Relaxed structures: MoFeGa2Ge2

A uniaxial stress strained MoFeGa2Ge2 along [100]. Positive strain is tensile. The atoms and the rest of the lattice relaxed, so that the only stress is the imposed one.

MoFeGa2Ge2 (P-4m2), -1.6% uniaxial strain along [100], spin-polarized, relaxed in LDA (VASP):
{"group": "Pmm2", "cell": {"a": 3.91, "b": 4.01, "c": 5.784}, "sites": [["Fe", "1d", 0.5, 0.5, 0.9996], ["Ga", "1b", 0, 0.5, 0.7048], ["Ga", "1c", 0.5, 0, 0.2978], ["Ge", "1b", 0, 0.5, 0.2763], ["Ge", "1c", 0.5, 0, 0.7209], ["Mo", "1a", 0, 0, 0.0006]]}

MoFeGa2Ge2 (P-4m2), -0.8% uniaxial strain along [100], spin-polarized, relaxed in LDA (VASP):
{"group": "Pmm2", "cell": {"a": 3.942, "b": 3.992, "c": 5.775}, "sites": [["Fe", "1d", 0.5, 0.5, 0.9998], ["Ga", "1b", 0, 0.5, 0.7045], ["Ga", "1c", 0.5, 0, 0.2968], ["Ge", "1b", 0, 0.5, 0.2767], ["Ge", "1c", 0.5, 0, 0.7219], ["Mo", "1a", 0, 0, 0.0003]]}

MoFeGa2Ge2 (P-4m2), +0.8% uniaxial strain along [100], spin-polarized, relaxed in LDA (VASP):
{"group": "Pmm2", "cell": {"a": 3.955, "b": 4.005, "c": 5.758}, "sites": [["Fe", "1d", 0.5, 0.5, 0.9999], ["Ga", "1b", 0, 0.5, 0.705], ["Ga", "1c", 0.5, 0, 0.2963], ["Ge", "1b", 0, 0.5, 0.2758], ["Ge", "1c", 0.5, 0, 0.7227], ["Mo", "1a", 0, 0, 0.0003]]}

MoFeGa2Ge2 (P-4m2), +1.6% uniaxial strain along [100], spin-polarized, relaxed in LDA (VASP):
{"group": "Pmm2", "cell": {"a": 3.938, "b": 4.037, "c": 5.751}, "sites": [["Fe", "1d", 0.5, 0.5, 0.9997], ["Ga", "1b", 0, 0.5, 0.7058], ["Ga", "1c", 0.5, 0, 0.2968], ["Ge", "1b", 0, 0.5, 0.2745], ["Ge", "1c", 0.5, 0, 0.7226], ["Mo", "1a", 0, 0, 0.0007]]}

MoFeGa2Ge2 (P-4m2), +1.6% uniaxial strain along [100], other dimensions held, spin-polarized, relaxed in LDA (VASP):
{"group": "Pmm2", "cell": {"a": 3.974, "b": 4.037, "c": 5.766}, "sites": [["Fe", "1d", 0.5, 0.5, 0.9998], ["Ga", "1b", 0, 0.5, 0.7057], ["Ga", "1c", 0.5, 0, 0.2959], ["Ge", "1b", 0, 0.5, 0.2743], ["Ge", "1c", 0.5, 0, 0.7238], ["Mo", "1a", 0, 0, 0.0004]]}
